Relaxed structures: W3Mo2Si10

In W3Mo2Si10, every Mo atom was replaced by Ru or Hf. Each began in the structure of W3Mo2Si10, and the atoms and the lattice relaxed within its symmetry.

W3Mo2Si10 (C2/m), relaxed in r2SCAN (VASP):
{"group": "C2/m", "cell": {"a": 19.765, "b": 4.54, "c": 4.517, "beta": 96.9}, "sites": [["Mo", "4i", 0.2001, 0.5, 0.0997], ["Si", "4i", 0.0332, 0, 0.7637], ["Si", "4i", 0.0671, 0.5, 0.0356], ["Si", "4i", 0.1332, 0.5, 0.5633], ["Si", "4i", 0.1674, 0, 0.8357], ["Si", "4i", 0.233, 0, 0.3635], ["W", "2d", 0, 0.5, 0.5], ["W", "4i", 0.1001, 0, 0.2996]]}

W3Mo2Si10 (C2/m), relaxed in PBEsol (VASP):
{"group": "C2/m", "cell": {"a": 19.716, "b": 4.526, "c": 4.517, "beta": 96.69}, "sites": [["Mo", "4i", 0.2001, 0.5, 0.0998], ["Si", "4i", 0.0333, 0, 0.7642], ["Si", "4i", 0.0671, 0.5, 0.0352], ["Si", "4i", 0.1334, 0.5, 0.564], ["Si", "4i", 0.1674, 0, 0.8355], ["Si", "4i", 0.2331, 0, 0.3638], ["W", "2d", 0, 0.5, 0.5], ["W", "4i", 0.1002, 0, 0.2998]]}

W3Mo2Si10 (C2/m), relaxed in PBE (CP2K):
{"group": "C2/m", "cell": {"a": 19.851, "b": 4.558, "c": 4.545, "beta": 96.76}, "sites": [["Mo", "4i", 0.2, 0.5, 0.0998], ["Si", "4i", 0.0332, 0, 0.7638], ["Si", "4i", 0.0669, 0.5, 0.0355], ["Si", "4i", 0.133, 0.5, 0.5636], ["Si", "4i", 0.1671, 0, 0.8348], ["Si", "4i", 0.2329, 0, 0.3643], ["W", "2d", 0, 0.5, 0.5], ["W", "4i", 0.1001, 0, 0.2996]]}

W3Ru2Si10 (C2/m), relaxed in PBEsol (VASP):
{"group": "C2/m", "cell": {"a": 19.747, "b": 4.519, "c": 4.481, "beta": 97.92}, "sites": [["Ru", "4i", 0.1921, 0.5, 0.1269], ["Si", "4i", 0.0339, 0, 0.7678], ["Si", "4i", 0.0656, 0.5, 0.0417], ["Si", "4i", 0.1325, 0.5, 0.5822], ["Si", "4i", 0.1718, 0, 0.842], ["Si", "4i", 0.2355, 0, 0.3511], ["W", "2d", 0, 0.5, 0.5], ["W", "4i", 0.1011, 0, 0.3103]]}

W3Ru2Si10 (C2/m), relaxed in PBE (CP2K):
{"group": "C2/m", "cell": {"a": 19.893, "b": 4.552, "c": 4.514, "beta": 97.93}, "sites": [["Ru", "4i", 0.1921, 0.5, 0.1254], ["Si", "4i", 0.0338, 0, 0.7674], ["Si", "4i", 0.0655, 0.5, 0.0415], ["Si", "4i", 0.1324, 0.5, 0.5806], ["Si", "4i", 0.1709, 0, 0.842], ["Si", "4i", 0.235, 0, 0.3519], ["W", "2d", 0, 0.5, 0.5], ["W", "4i", 0.1009, 0, 0.31]]}

W3Hf2Si10 (C2/m), relaxed in PBEsol (VASP):
{"group": "C2/m", "cell": {"a": 20.161, "b": 4.596, "c": 4.652, "beta": 95.93}, "sites": [["Hf", "4i", 0.2, 0.5, 0.0962], ["Si", "4i", 0.0332, 0, 0.7618], ["Si", "4i", 0.0645, 0.5, 0.0352], ["Si", "4i", 0.13, 0.5, 0.5646], ["Si", "4i", 0.1638, 0, 0.8257], ["Si", "4i", 0.2303, 0, 0.3784], ["W", "2d", 0, 0.5, 0.5], ["W", "4i", 0.098, 0, 0.2943]]}

W3Hf2Si10 (C2/m), relaxed in PBE (CP2K):
{"group": "C2/m", "cell": {"a": 20.313, "b": 4.631, "c": 4.677, "beta": 96.02}, "sites": [["Hf", "4i", 0.1999, 0.5, 0.0961], ["Si", "4i", 0.0332, 0, 0.7613], ["Si", "4i", 0.0644, 0.5, 0.0359], ["Si", "4i", 0.1296, 0.5, 0.5641], ["Si", "4i", 0.1638, 0, 0.8262], ["Si", "4i", 0.2298, 0, 0.378], ["W", "2d", 0, 0.5, 0.5], ["W", "4i", 0.0979, 0, 0.2942]]}

W3Hf2Si10 (C2/m), held on the lattice of W3Mo2Si10, relaxed in r2SCAN (VASP):
{"group": "C2/m", "cell": {"a": 19.765, "b": 4.54, "c": 4.517, "beta": 96.89}, "sites": [["Hf", "4i", 0.2, 0.5, 0.096], ["Si", "4i", 0.0336, 0, 0.7632], ["Si", "4i", 0.0645, 0.5, 0.0335], ["Si", "4i", 0.1302, 0.5, 0.5646], ["Si", "4i", 0.164, 0, 0.8263], ["Si", "4i", 0.2301, 0, 0.3774], ["W", "2d", 0, 0.5, 0.5], ["W", "4i", 0.0981, 0, 0.2945]]}

W3Hf2Si10 (C2/m), held on the lattice of W3Mo2Si10, relaxed in PBEsol (VASP):
{"group": "C2/m", "cell": {"a": 19.716, "b": 4.526, "c": 4.517, "beta": 96.69}, "sites": [["Hf", "4i", 0.2, 0.5, 0.0965], ["Si", "4i", 0.0336, 0, 0.7637], ["Si", "4i", 0.0646, 0.5, 0.0332], ["Si", "4i", 0.1307, 0.5, 0.565], ["Si", "4i", 0.1641, 0, 0.8263], ["Si", "4i", 0.2306, 0, 0.3769], ["W", "2d", 0, 0.5, 0.5], ["W", "4i", 0.0981, 0, 0.2949]]}

W3Hf2Si10 (C2/m), held on the lattice of W3Mo2Si10, relaxed in PBE (CP2K):
{"group": "C2/m", "cell": {"a": 19.852, "b": 4.558, "c": 4.545, "beta": 96.76}, "sites": [["Hf", "4i", 0.1999, 0.5, 0.0964], ["Si", "4i", 0.0335, 0, 0.7632], ["Si", "4i", 0.0646, 0.5, 0.0336], ["Si", "4i", 0.1304, 0.5, 0.5645], ["Si", "4i", 0.1641, 0, 0.8265], ["Si", "4i", 0.2303, 0, 0.3767], ["W", "2d", 0, 0.5, 0.5], ["W", "4i", 0.098, 0, 0.2948]]}
